Relaxed structures: Ti2WC2

In Ti2WC2, every Ti atom was replaced by V, Zr or Nb. Each began in the structure of Ti2WC2, and the atoms and the lattice relaxed within its symmetry.

Ti2WC2 (R3m), relaxed in OFR2 (VASP):
{"group": "R3m", "cell": {"a": 3.027, "c": 21.776}, "sites": [["C", "3a", 0, 0, 0.3927], ["C", "3a", 0, 0, 0.6084], ["Ti", "3a", 0, 0, 0.7788], ["Ti", "3a", 0, 0, 0.9997], ["W", "3a", 0, 0, 0.2204]]}

Ti2WC2 (R3m), relaxed in r2SCAN+SOC (our DFT code):
{"group": "R3m", "cell": {"a": 3.033, "c": 21.817}, "sites": [["C", "3a", 0, 0, 0.3927], ["C", "3a", 0, 0, 0.6082], ["Ti", "3a", 0, 0, 0.7785], ["Ti", "3a", 0, 0, 0.9997], ["W", "3a", 0, 0, 0.2209]]}

Ti2WC2 (R3m), relaxed in optB88-vdW (SIESTA):
{"group": "R3m", "cell": {"a": 3.047, "c": 21.873}, "sites": [["C", "3a", 0, 0, 0.3928], ["C", "3a", 0, 0, 0.6083], ["Ti", "3a", 0, 0, 0.7787], ["Ti", "3a", 0, 0, 0.9998], ["W", "3a", 0, 0, 0.2204]]}

V2WC2 (R3m), relaxed in PBEsol (our DFT code):
{"group": "R3m", "cell": {"a": 2.928, "c": 20.924}, "sites": [["C", "3a", 0, 0, 0.3897], ["C", "3a", 0, 0, 0.607], ["V", "3a", 0, 0, 0.223], ["V", "3a", 0, 0, 0.9985], ["W", "3a", 0, 0, 0.7818]]}

V2WC2 (R3m), relaxed in HSE06 (our DFT code):
{"group": "R3m", "cell": {"a": 2.927, "c": 20.894}, "sites": [["C", "3a", 0, 0, 0.3895], ["C", "3a", 0, 0, 0.6067], ["V", "3a", 0, 0, 0.2232], ["V", "3a", 0, 0, 0.999], ["W", "3a", 0, 0, 0.7817]]}

Zr2WC2 (R3m), relaxed in PBEsol (our DFT code):
{"group": "R3m", "cell": {"a": 3.207, "c": 22.96}, "sites": [["C", "3a", 0, 0, 0.3931], ["C", "3a", 0, 0, 0.6031], ["W", "3a", 0, 0, 0.2238], ["Zr", "3a", 0, 0, 0.7813], ["Zr", "3a", 0, 0, 0.9986]]}

Zr2WC2 (R3m), relaxed in HSE06 (our DFT code):
{"group": "R3m", "cell": {"a": 3.219, "c": 23.024}, "sites": [["C", "3a", 0, 0, 0.3932], ["C", "3a", 0, 0, 0.6034], ["W", "3a", 0, 0, 0.224], ["Zr", "3a", 0, 0, 0.7811], ["Zr", "3a", 0, 0, 0.9984]]}

Nb2WC2 (R3m), relaxed in PBEsol (our DFT code):
{"group": "R3m", "cell": {"a": 3.094, "c": 22.101}, "sites": [["C", "3a", 0, 0, 0.3949], ["C", "3a", 0, 0, 0.6073], ["Nb", "3a", 0, 0, 0.0002], ["Nb", "3a", 0, 0, 0.219], ["W", "3a", 0, 0, 0.7786]]}

Nb2WC2 (R3m), relaxed in OFR2 (VASP):
{"group": "R3m", "cell": {"a": 3.106, "c": 22.147}, "sites": [["C", "3a", 0, 0, 0.395], ["C", "3a", 0, 0, 0.6072], ["Nb", "3a", 0, 0, 0.0002], ["Nb", "3a", 0, 0, 0.2186], ["W", "3a", 0, 0, 0.7791]]}

Nb2WC2 (R3m), relaxed in r2SCAN+SOC (our DFT code):
{"group": "R3m", "cell": {"a": 3.113, "c": 22.233}, "sites": [["C", "3a", 0, 0, 0.3927], ["C", "3a", 0, 0, 0.6049], ["Nb", "3a", 0, 0, 0.7811], ["Nb", "3a", 0, 0, 0.9998], ["W", "3a", 0, 0, 0.2215]]}

Nb2WC2 (R3m), relaxed in HSE06 (our DFT code):
{"group": "R3m", "cell": {"a": 3.096, "c": 22.121}, "sites": [["C", "3a", 0, 0, 0.3948], ["C", "3a", 0, 0, 0.6074], ["Nb", "3a", 0, 0, 0.0003], ["Nb", "3a", 0, 0, 0.219], ["W", "3a", 0, 0, 0.7784]]}

Nb2WC2 (R3m), relaxed in optB88-vdW (SIESTA):
{"group": "R3m", "cell": {"a": 3.129, "c": 22.271}, "sites": [["C", "3a", 0, 0, 0.3929], ["C", "3a", 0, 0, 0.6049], ["Nb", "3a", 0, 0, 0.7814], ["Nb", "3a", 0, 0, 0.9999], ["W", "3a", 0, 0, 0.2209]]}

Zr2WC2 (R3m), held on the lattice of Ti2WC2, relaxed in r2SCAN (our DFT code):
{"group": "R3m", "cell": {"a": 3.033, "c": 21.828}, "sites": [["C", "3a", 0, 0, 0.3966], ["C", "3a", 0, 0, 0.6065], ["W", "3a", 0, 0, 0.7795], ["Zr", "3a", 0, 0, 0.0013], ["Zr", "3a", 0, 0, 0.2162]]}

Zr2WC2 (R3m), held on the lattice of Ti2WC2, relaxed in PBEsol (our DFT code):
{"group": "R3m", "cell": {"a": 3.015, "c": 21.675}, "sites": [["C", "3a", 0, 0, 0.3967], ["C", "3a", 0, 0, 0.6063], ["W", "3a", 0, 0, 0.7797], ["Zr", "3a", 0, 0, 0.0014], ["Zr", "3a", 0, 0, 0.216]]}

Zr2WC2 (R3m), held on the lattice of Ti2WC2, relaxed in HSE06 (our DFT code):
{"group": "R3m", "cell": {"a": 3.016, "c": 21.751}, "sites": [["C", "3a", 0, 0, 0.3962], ["C", "3a", 0, 0, 0.6066], ["W", "3a", 0, 0, 0.7793], ["Zr", "3a", 0, 0, 0.0014], ["Zr", "3a", 0, 0, 0.2165]]}
